Relaxed structures: Ti6VRh5

In Ti6VRh5, one Rh atom in 15 (next to 4 Rh, 8 Ti and 2 V) was replaced by Ni, Cu or Au. All runs used one cell of 36 atoms, in which the atoms and the lattice relaxed.

Ti6VRh5 (C2/m), relaxed in r2SCAN:
{"group": "C2/m", "cell": {"a": 4.324, "b": 12.964, "c": 6.261, "beta": 90.01}, "sites": [["Rh", "2d", 0, 0.5, 0.5], ["Rh", "4g", 0, 0.1685, 0], ["Rh", "4h", 0, 0.1673, 0.5], ["Ti", "4i", 0.0001, 0, 0.7548], ["Ti", "8j", 0.0001, 0.3362, 0.7532], ["V", "2b", 0, 0.5, 0]]}

Ti6VRh5 (C2/m), relaxed in PBEsol:
{"group": "C2/m", "cell": {"a": 4.297, "b": 12.88, "c": 6.215, "beta": 90.01}, "sites": [["Rh", "2d", 0, 0.5, 0.5], ["Rh", "4g", 0, 0.1686, 0], ["Rh", "4h", 0, 0.1674, 0.5], ["Ti", "4i", 0, 0, 0.755], ["Ti", "8j", 0, 0.3364, 0.2467], ["V", "2b", 0, 0.5, 0]]}

Ti6VRh5 (started in C2/m), relaxed in r2SCAN+rVV10:
{"group": "Cmmm", "cell": {"a": 4.313, "b": 12.93, "c": 6.24}, "sites": [["Rh", "2c", 0, 0.5, 0.5], ["Rh", "4i", 0, 0.1686, 0], ["Rh", "4j", 0, 0.1673, 0.5], ["Ti", "4k", 0, 0, 0.2452], ["Ti", "8n", 0, 0.3363, 0.2468], ["V", "2b", 0, 0.5, 0]]}

Ti6VRh5 (C2/m), relaxed in HSE06:
{"group": "C2/m", "cell": {"a": 4.287, "b": 12.859, "c": 6.299, "beta": 90.04}, "sites": [["Rh", "2d", 0, 0.5, 0.5], ["Rh", "4g", 0, 0.1691, 0], ["Rh", "4h", 0, 0.1671, 0.5], ["Ti", "4i", 0.0003, 0, 0.7569], ["Ti", "8j", 0.0002, 0.3363, 0.7544], ["V", "2b", 0, 0.5, 0]]}

Ti6VRh5 (C2/m), relaxed in HSE12s:
{"group": "C2/m", "cell": {"a": 4.277, "b": 12.826, "c": 6.295, "beta": 90.06}, "sites": [["Rh", "2d", 0, 0.5, 0.5], ["Rh", "4g", 0, 0.1693, 0], ["Rh", "4h", 0, 0.1671, 0.5], ["Ti", "4i", 0.0003, 0, 0.757], ["Ti", "8j", 0.0002, 0.3362, 0.7546], ["V", "2b", 0, 0.5, 0]]}

Ni substituting for Rh (next to 4 Rh, 8 Ti and 2 V) in Ti6VRh5 (C2/m), 1 in 15, relaxed in r2SCAN:
36
Lattice="-4.3169 0 6.2564 6.4746 -6.4667 -0.0005 6.4746 6.4667 -0.0005" pbc="T T T"
Rh 6.471 -4.286 0.015
Rh 4.298 -2.195 0
Rh 8.633 -2.172 -0.001
V 2.158 -0.004 0
V 10.79 0.003 0.004
Ni 8.633 2.151 -0.001
Rh 6.493 4.272 0
Ti 4.283 -4.345 1.54
Ti 2.159 -2.153 1.535
Ti 6.474 -2.111 1.543
Ti -0.001 0.001 1.536
Ti 4.315 -0.001 1.524
Ti 8.633 0.028 1.524
Ti 2.159 2.119 1.54
Ti 6.506 2.119 1.527
Ti 4.315 4.355 1.54
Rh 6.474 -4.3 3.127
Rh 4.32 -2.156 3.135
Rh 8.629 -2.156 3.12
Rh -2.159 -0.005 3.137
Rh 2.159 -0.005 3.119
Rh 6.474 0.007 3.127
Rh 4.321 2.165 3.099
Rh 6.474 4.309 3.127
Rh 2.153 -4.302 3.156
Ti 4.315 -4.348 4.715
Ti 2.159 -2.111 4.715
Ti 6.475 -2.111 4.712
Ti 0.001 0.001 4.72
Ti 4.315 0.028 4.731
Ti 8.634 -0.001 4.731
Ti 2.191 2.121 4.716
Ti 6.443 2.119 4.727
Ti 4.315 4.313 4.72
Rh 0.003 2.181 6.24
V 2.159 0.003 6.251

Ni substituting for Rh (next to 4 Rh, 8 Ti and 2 V) in Ti6VRh5 (C2/m), 1 in 15, relaxed in PBEsol:
36
Lattice="-4.2871 0 6.2143 6.4306 -6.4229 -0.0001 6.4306 6.4229 -0.0001" pbc="T T T"
Rh 6.427 -4.257 0.014
Rh 4.27 -2.18 -0.001
Rh 8.574 -2.157 0
V 2.144 -0.005 0
V 10.716 0.003 0.005
Ni 8.574 2.15 0
Rh 6.448 4.243 0
Ti 4.255 -4.317 1.531
Ti 2.145 -2.136 1.525
Ti 6.43 -2.095 1.532
Ti -0.002 0.001 1.524
Ti 4.287 -0.002 1.512
Ti 8.575 0.027 1.513
Ti 2.145 2.102 1.53
Ti 6.461 2.103 1.518
Ti 4.286 4.327 1.529
Rh 2.138 -4.273 3.135
Rh 6.431 -4.27 3.107
Rh 4.29 -2.143 3.115
Rh 8.571 -2.143 3.099
Rh -2.145 -0.006 3.117
Rh 2.145 -0.006 3.098
Rh 6.431 0.006 3.107
Rh 4.293 2.15 3.079
Rh 6.431 4.278 3.107
Ti 4.286 -4.321 4.684
Ti 2.145 -2.096 4.685
Ti 6.432 -2.095 4.682
Ti 0.002 0.001 4.69
Ti 4.286 0.027 4.701
Ti 8.574 -0.002 4.702
Ti 2.176 2.105 4.683
Ti 6.4 2.103 4.696
Ti 4.286 4.287 4.689
V 2.145 0.003 6.209
Rh 0.004 2.166 6.2

Ni substituting for Rh (next to 4 Rh, 8 Ti and 2 V) in Ti6VRh5 (C2/m), 1 in 15, relaxed in r2SCAN+rVV10:
36
Lattice="-4.3042 0 6.2379 6.4559 -6.4483 -0.0003 6.4559 6.4483 -0.0003" pbc="T T T"
Rh 6.452 -4.273 0.015
Rh 4.286 -2.189 0
Rh 8.608 -2.167 0
V 2.152 -0.004 0
V 10.758 0.003 0.004
Ni 8.608 2.15 0
Rh 6.474 4.259 -0.001
Ti 4.27 -4.333 1.536
Ti 2.153 -2.147 1.531
Ti 6.455 -2.105 1.539
Ti -0.001 0.001 1.531
Ti 4.303 -0.001 1.52
Ti 8.608 0.028 1.52
Ti 2.153 2.113 1.536
Ti 6.488 2.113 1.523
Ti 4.303 4.343 1.535
Rh 2.147 -4.29 3.148
Rh 6.456 -4.288 3.119
Rh 4.307 -2.15 3.126
Rh 8.604 -2.15 3.111
Rh -2.153 -0.005 3.128
Rh 2.153 -0.005 3.11
Rh 6.456 0.006 3.119
Rh 4.309 2.159 3.089
Rh 6.456 4.296 3.119
Ti 4.303 -4.336 4.702
Ti 2.153 -2.106 4.702
Ti 6.456 -2.105 4.698
Ti 0.001 0.001 4.706
Ti 4.303 0.028 4.717
Ti 8.609 -0.001 4.717
Ti 2.185 2.115 4.702
Ti 6.424 2.113 4.714
Ti 4.303 4.301 4.706
V 2.153 0.003 6.233
Rh 0.004 2.175 6.223

Ni substituting for Rh (next to 4 Rh, 8 Ti and 2 V) in Ti6VRh5 (C2/m), 1 in 15, relaxed in HSE12s:
36
Lattice="-4.2873 0 6.2428 6.4312 -6.4204 0.0001 6.4312 6.4204 0.0001" pbc="T T T"
Rh 6.423 -4.245 0.027
Rh 4.276 -2.18 0
Rh 8.575 -2.167 0
V 2.144 0.001 0
V 10.724 -0.007 0.007
Ni 8.575 2.145 0
Rh 6.442 4.241 0
Ti 4.24 -4.319 1.526
Ti 2.146 -2.148 1.517
Ti 6.431 -2.088 1.536
Ti 0.001 -0.001 1.526
Ti 4.286 -0.003 1.51
Ti 8.577 0.035 1.508
Ti 2.145 2.098 1.527
Ti 6.479 2.099 1.51
Ti 4.286 4.334 1.529
Rh 6.431 -4.271 3.122
Rh 0 -2.136 3.121
Rh 4.291 -2.138 3.13
Rh 8.571 -2.138 3.113
Rh -2.145 -0.005 3.135
Rh 2.145 -0.005 3.108
Rh 6.431 0.006 3.122
Rh 4.292 2.148 3.06
Rh 2.139 -4.272 3.183
Ti 4.286 -4.322 4.716
Ti 2.145 -2.087 4.714
Ti 6.431 -2.088 4.707
Ti 0 -0.001 4.717
Ti 4.285 0.035 4.735
Ti 8.577 -0.003 4.733
Ti 2.191 2.101 4.717
Ti 6.384 2.099 4.733
Ti 4.285 4.272 4.726
V 2.138 -0.007 6.236
Rh 0.008 2.175 6.216

Cu substituting for Rh (next to 4 Rh, 8 Ti and 2 V) in Ti6VRh5 (C2/m), 1 in 15, relaxed in r2SCAN:
36
Lattice="-4.3339 0 6.2344 6.4985 -6.4867 -0.0016 6.4985 6.4867 -0.0016" pbc="T T T"
Rh 6.499 -4.296 0.004
Rh 8.665 -2.182 -0.002
V 2.166 0.001 -0.001
V 10.831 0.001 0.002
Cu 8.665 2.117 -0.002
Rh 6.509 4.294 0.002
Ti 4.315 -4.358 1.535
Ti 2.168 -2.149 1.526
Ti 6.499 -2.116 1.535
Ti -0.003 0.003 1.531
Ti 4.332 0.001 1.52
Ti 8.666 0.012 1.531
Ti 2.164 2.124 1.536
Ti 6.516 2.127 1.529
Ti 4.329 4.373 1.539
Rh 2.164 -4.313 3.13
Rh 6.498 -4.314 3.115
Rh -0.001 -2.158 3.117
Rh 4.338 -2.161 3.118
Rh 8.657 -2.161 3.113
Rh -2.165 -0.005 3.13
Rh 2.163 -0.005 3.103
Rh 6.498 0.004 3.115
Rh 4.333 2.173 3.102
Ti 4.333 -4.363 4.695
Ti 2.168 -2.114 4.692
Ti 6.496 -2.116 4.695
Ti 0.002 0.003 4.702
Ti 4.33 0.012 4.699
Ti 8.664 0.001 4.711
Ti 2.182 2.128 4.697
Ti 6.479 2.127 4.701
Ti 4.329 4.338 4.706
Rh -0.012 -2.192 6.23
V 2.164 0.001 6.228
Rh -0.002 2.191 6.228

Cu substituting for Rh (next to 4 Rh, 8 Ti and 2 V) in Ti6VRh5 (C2/m), 1 in 15, relaxed in PBEsol:
36
Lattice="-4.3061 0 6.1886 6.457 -6.4442 -0.0015 6.457 6.4442 -0.0015" pbc="T T T"
Rh 6.459 -4.269 0.004
Rh 8.609 -2.168 -0.002
V 2.152 -0.002 0
V 10.763 0.001 0.002
Cu 8.609 2.125 -0.002
Rh 6.469 4.263 0.001
Ti 4.289 -4.332 1.526
Ti 2.154 -2.13 1.519
Ti 6.457 -2.1 1.523
Ti -0.004 0.002 1.518
Ti 4.305 0 1.507
Ti 8.611 0.012 1.518
Ti 2.151 2.108 1.526
Ti 6.472 2.11 1.52
Ti 4.302 4.345 1.526
Rh 2.149 -4.284 3.108
Rh 6.456 -4.283 3.092
Rh -0.001 -2.147 3.094
Rh 4.31 -2.15 3.097
Rh 8.603 -2.15 3.088
Rh -2.151 -0.006 3.106
Rh 2.15 -0.006 3.081
Rh 6.456 0.002 3.092
Rh 4.306 2.16 3.079
Ti 4.305 -4.337 4.661
Ti 2.154 -2.099 4.66
Ti 6.456 -2.1 4.662
Ti 0.002 0.002 4.669
Ti 4.302 0.012 4.667
Ti 8.608 0 4.678
Ti 2.166 2.112 4.66
Ti 6.441 2.11 4.664
Ti 4.301 4.314 4.667
Rh -0.013 -2.181 6.185
V 2.149 0.001 6.183
Rh -0.003 2.175 6.182

Cu substituting for Rh (next to 4 Rh, 8 Ti and 2 V) in Ti6VRh5 (C2/m), 1 in 15, relaxed in r2SCAN+rVV10:
36
Lattice="-4.3216 0 6.2157 6.4803 -6.4686 -0.0014 6.4803 6.4686 -0.0014" pbc="T T T"
Rh 6.48 -4.284 0.004
Rh 8.64 -2.176 -0.002
V 2.16 0 0
V 10.801 0.001 0.002
Cu 8.64 2.117 -0.002
Rh 6.491 4.281 0.001
Ti 4.302 -4.347 1.531
Ti 2.162 -2.143 1.522
Ti 6.481 -2.11 1.531
Ti -0.003 0.003 1.526
Ti 4.32 0.001 1.515
Ti 8.642 0.013 1.526
Ti 2.159 2.118 1.532
Ti 6.499 2.121 1.525
Ti 4.317 4.36 1.535
Rh 2.158 -4.301 3.122
Rh 6.48 -4.302 3.106
Rh -0.001 -2.153 3.107
Rh 4.326 -2.156 3.109
Rh 8.633 -2.156 3.103
Rh -2.159 -0.005 3.12
Rh 2.157 -0.005 3.095
Rh 6.48 0.004 3.106
Rh 4.321 2.168 3.091
Ti 4.32 -4.351 4.682
Ti 2.162 -2.109 4.679
Ti 6.478 -2.11 4.681
Ti 0.002 0.003 4.688
Ti 4.318 0.013 4.686
Ti 8.64 0.001 4.697
Ti 2.177 2.122 4.682
Ti 6.461 2.121 4.687
Ti 4.317 4.325 4.691
Rh -0.012 -2.188 6.212
V 2.158 0.001 6.21
Rh -0.001 2.185 6.209

Cu substituting for Rh (next to 4 Rh, 8 Ti and 2 V) in Ti6VRh5 (C2/m), 1 in 15, relaxed in HSE06:
36
Lattice="-4.3115 0 6.2369 6.4641 -6.4536 -0.0023 6.4641 6.4536 -0.0023" pbc="T T T"
Rh 6.464 -4.265 0.001
Rh 8.619 -2.178 -0.003
V 2.155 0.004 -0.001
V 10.776 -0.001 0.001
Cu 8.619 2.128 -0.003
Rh 6.474 4.265 0.001
Ti 4.291 -4.345 1.53
Ti 2.157 -2.133 1.522
Ti 6.465 -2.1 1.529
Ti -0.001 0.001 1.523
Ti 4.307 -0.001 1.512
Ti 8.619 0.013 1.519
Ti 2.151 2.107 1.528
Ti 6.484 2.108 1.523
Ti 4.305 4.358 1.534
Rh 2.153 -4.294 3.139
Rh 6.463 -4.296 3.115
Rh -0.001 -2.143 3.118
Rh 4.315 -2.147 3.117
Rh 8.611 -2.147 3.114
Rh -2.153 -0.005 3.132
Rh 2.151 -0.005 3.103
Rh 6.463 0.003 3.115
Rh 4.309 2.159 3.094
Ti 4.311 -4.346 4.705
Ti 2.157 -2.096 4.699
Ti 6.461 -2.1 4.702
Ti -0.001 0.001 4.713
Ti 4.307 0.013 4.712
Ti 8.619 -0.001 4.719
Ti 2.171 2.108 4.703
Ti 6.442 2.108 4.708
Ti 4.305 4.321 4.711
Rh -0.012 -2.189 6.233
V 2.15 -0.001 6.229
Rh -0.002 2.188 6.233

Cu substituting for Rh (next to 4 Rh, 8 Ti and 2 V) in Ti6VRh5 (C2/m), 1 in 15, relaxed in HSE12s:
36
Lattice="-4.3038 0 6.2276 6.4517 -6.44 -0.0028 6.4517 6.44 -0.0028" pbc="T T T"
Rh 6.451 -4.256 0.002
Rh 8.602 -2.175 -0.004
V 2.151 0.004 -0.001
V 10.754 0.001 0
Cu 8.602 2.128 -0.004
Rh 6.459 4.256 -0.001
Ti 4.283 -4.336 1.527
Ti 2.152 -2.129 1.519
Ti 6.453 -2.096 1.527
Ti 0 0 1.52
Ti 4.297 -0.001 1.51
Ti 8.602 0.012 1.516
Ti 2.147 2.105 1.525
Ti 6.471 2.104 1.519
Ti 4.297 4.347 1.53
Rh 2.149 -4.284 3.136
Rh 6.45 -4.286 3.11
Rh -0.001 -2.139 3.113
Rh 4.306 -2.145 3.111
Rh 8.595 -2.145 3.109
Rh -2.149 -0.005 3.127
Rh 2.146 -0.005 3.099
Rh 6.45 0.002 3.11
Rh 4.3 2.156 3.087
Ti 4.302 -4.336 4.698
Ti 2.152 -2.093 4.693
Ti 6.448 -2.096 4.694
Ti -0.002 0 4.706
Ti 4.298 0.012 4.704
Ti 8.603 -0.001 4.711
Ti 2.166 2.104 4.696
Ti 6.43 2.104 4.701
Ti 4.297 4.311 4.704
Rh -0.01 -2.184 6.224
V 2.147 0.001 6.22
Rh -0.002 2.185 6.221

Au substituting for Rh (next to 4 Rh, 8 Ti and 2 V) in Ti6VRh5 (C2/m), 1 in 15, relaxed in r2SCAN:
36
Lattice="-4.3318 0 6.2989 6.4984 -6.4886 0.0004 6.4984 6.4886 0.0004" pbc="T T T"
Rh 6.502 -4.302 0.021
Rh 8.664 -2.184 0.001
V 2.166 -0.003 0
V 10.829 0.002 0.007
Au 8.664 2.166 0.001
Rh 6.501 4.296 0.003
Ti 6.498 -2.118 1.55
Ti -0.004 -0.001 1.544
Ti 4.332 -0.003 1.522
Ti 2.169 2.128 1.543
Ti 4.332 4.369 1.54
Ti 4.366 -4.357 1.595
Ti 2.167 -2.1 1.591
Ti 8.667 -0.036 1.592
Ti 6.458 2.126 1.588
Rh 0 -2.158 3.15
Rh 4.338 -2.173 3.15
Rh 2.16 0.003 3.139
Rh 4.322 2.17 3.112
Rh 2.176 -4.319 3.188
Rh 6.499 -4.313 3.15
Rh -2.159 0.003 3.16
Rh 6.499 -0.008 3.15
Rh 2.161 4.315 3.15
Ti 4.33 -0.036 4.708
Ti 2.133 2.132 4.705
Ti 6.539 2.126 4.712
Ti 4.332 4.389 4.708
Ti 4.33 -4.36 4.757
Ti 2.166 -2.119 4.759
Ti 6.499 -2.118 4.75
Ti 0.004 -0.001 4.755
Ti 8.665 -0.003 4.778
Rh -0.002 -2.193 6.297
V 2.168 0.002 6.293
Rh -0.004 2.187 6.279

Au substituting for Rh (next to 4 Rh, 8 Ti and 2 V) in Ti6VRh5 (C2/m), 1 in 15, relaxed in PBEsol:
36
Lattice="-4.301 0 6.2558 6.4532 -6.4447 0.0012 6.4532 6.4447 0.0012" pbc="T T T"
Rh 6.459 -4.273 0.017
Rh 8.604 -2.17 0.002
V 2.151 -0.003 0
V 10.754 0.002 0.007
Au 8.604 2.161 0.002
Rh 6.457 4.265 0.004
Ti 6.453 -2.103 1.538
Ti -0.003 -0.001 1.53
Ti 4.302 -0.003 1.513
Ti 2.153 2.112 1.533
Ti 4.303 4.341 1.531
Ti 4.339 -4.33 1.583
Ti 2.152 -2.081 1.582
Ti 8.607 -0.037 1.579
Ti 6.411 2.109 1.581
Rh 6.454 -4.283 3.13
Rh 4.309 -2.161 3.129
Rh 0.001 -2.143 3.128
Rh -2.144 0.004 3.136
Rh 2.145 0.004 3.12
Rh 6.454 -0.009 3.13
Rh 4.291 2.155 3.1
Rh 2.146 4.284 3.129
Rh 2.163 -4.289 3.158
Ti 4.301 -4.332 4.725
Ti 2.152 -2.104 4.727
Ti 6.455 -2.103 4.721
Ti 0.004 -0.001 4.726
Ti 4.301 -0.037 4.68
Ti 8.605 -0.003 4.747
Ti 2.115 2.114 4.675
Ti 6.496 2.109 4.678
Ti 4.302 4.364 4.676
Rh -0.004 2.172 6.24
Rh -0.002 -2.18 6.254
V 2.153 0.002 6.252

Au substituting for Rh (next to 4 Rh, 8 Ti and 2 V) in Ti6VRh5 (C2/m), 1 in 15, relaxed in r2SCAN+rVV10:
36
Lattice="-4.3188 0 6.2801 6.479 -6.4696 0.0005 6.479 6.4696 0.0005" pbc="T T T"
Rh 6.483 -4.288 0.02
Rh 8.639 -2.178 0.001
V 2.16 -0.003 0
V 10.796 0.003 0.007
Au 8.639 2.163 0.001
Rh 6.482 4.282 0.003
Ti 6.479 -2.113 1.545
Ti -0.003 -0.001 1.539
Ti 4.319 -0.003 1.518
Ti 2.162 2.122 1.538
Ti 4.32 4.356 1.536
Ti 4.353 -4.345 1.59
Ti 2.16 -2.094 1.587
Ti 8.641 -0.035 1.586
Ti 6.44 2.119 1.583
Rh 6.479 -4.3 3.141
Rh 0 -2.152 3.14
Rh 4.325 -2.167 3.141
Rh -2.153 0.004 3.15
Rh 2.154 0.004 3.131
Rh 6.479 -0.008 3.141
Rh 4.31 2.164 3.104
Rh 2.155 4.302 3.14
Rh 2.17 -4.305 3.177
Ti 4.317 -4.348 4.743
Ti 2.16 -2.113 4.745
Ti 6.48 -2.113 4.736
Ti 0.004 -0.001 4.742
Ti 4.317 -0.035 4.695
Ti 2.127 2.125 4.691
Ti 6.519 2.119 4.698
Ti 4.319 4.376 4.694
Ti 8.64 -0.003 4.763
Rh -0.003 -2.188 6.278
V 2.162 0.003 6.275
Rh -0.003 2.181 6.261

Au substituting for Rh (next to 4 Rh, 8 Ti and 2 V) in Ti6VRh5 (C2/m), 1 in 15, relaxed in HSE06:
36
Lattice="-4.3035 0 6.3269 6.4515 -6.4433 -0.0026 6.4515 6.4433 -0.0026" pbc="T T T"
Rh 6.45 -4.264 0.022
Rh 4.299 -2.186 0.004
Rh 8.602 -2.175 -0.003
V 2.151 -0.002 -0.001
V 10.752 0.002 0.004
Au 8.602 2.172 -0.003
Ti 6.447 -2.101 1.548
Ti -0.004 -0.004 1.538
Ti 4.298 -0.007 1.514
Ti 2.152 2.107 1.536
Ti 4.306 4.345 1.53
Ti 4.326 -4.33 1.599
Ti 2.15 -2.088 1.597
Ti 8.606 -0.028 1.578
Ti 6.419 2.105 1.581
Rh 8.596 -2.152 3.141
Rh 2.141 0.001 3.146
Rh 4.293 2.151 3.104
Rh 2.156 -4.292 3.219
Rh 6.45 -4.287 3.16
Rh 4.304 -2.152 3.179
Rh -0.001 -2.135 3.163
Rh -2.143 0.001 3.179
Rh 6.45 -0.01 3.16
Ti 4.295 -0.028 4.742
Ti 2.123 2.113 4.724
Ti 6.481 2.105 4.739
Ti 4.299 4.356 4.726
Ti 4.297 -4.336 4.787
Ti 2.143 -2.098 4.792
Ti 6.453 -2.101 4.772
Ti 0.002 -0.004 4.787
Ti 8.602 -0.007 4.806
V 2.148 0.002 6.316
Rh -0.001 2.179 6.3
Rh 2.15 4.257 6.319

Au substituting for Rh (next to 4 Rh, 8 Ti and 2 V) in Ti6VRh5 (C2/m), 1 in 15, relaxed in HSE12s:
36
Lattice="-4.291 0 6.3272 6.4332 -6.425 -0.0022 6.4332 6.425 -0.0022" pbc="T T T"
Rh 6.433 -4.25 0.021
Rh 4.287 -2.183 0.005
Rh 8.578 -2.17 -0.003
V 2.144 -0.002 -0.001
V 10.719 0.005 0.004
Au 8.578 2.178 -0.003
Ti 6.429 -2.097 1.547
Ti -0.003 -0.004 1.537
Ti 4.285 -0.007 1.513
Ti 2.146 2.103 1.535
Ti 4.294 4.331 1.529
Ti 4.317 -4.318 1.599
Ti 2.143 -2.08 1.6
Ti 8.581 -0.029 1.578
Ti 6.398 2.099 1.581
Rh 8.572 -2.149 3.141
Rh 2.135 0.001 3.147
Rh 4.28 2.145 3.107
Rh 2.151 -4.28 3.216
Rh 6.432 -4.274 3.161
Rh -0.001 -2.132 3.163
Rh 4.292 -2.149 3.18
Rh -2.137 0.001 3.179
Rh 6.432 -0.011 3.161
Ti 4.283 -0.029 4.743
Ti 2.114 2.107 4.725
Ti 6.466 2.099 4.74
Ti 4.288 4.345 4.724
Ti 4.285 -4.322 4.789
Ti 2.137 -2.094 4.795
Ti 6.435 -2.097 4.774
Ti 0.001 -0.004 4.789
Ti 8.579 -0.007 4.808
V 2.145 0.005 6.317
Rh -0.002 2.175 6.302
Rh 2.144 4.242 6.318
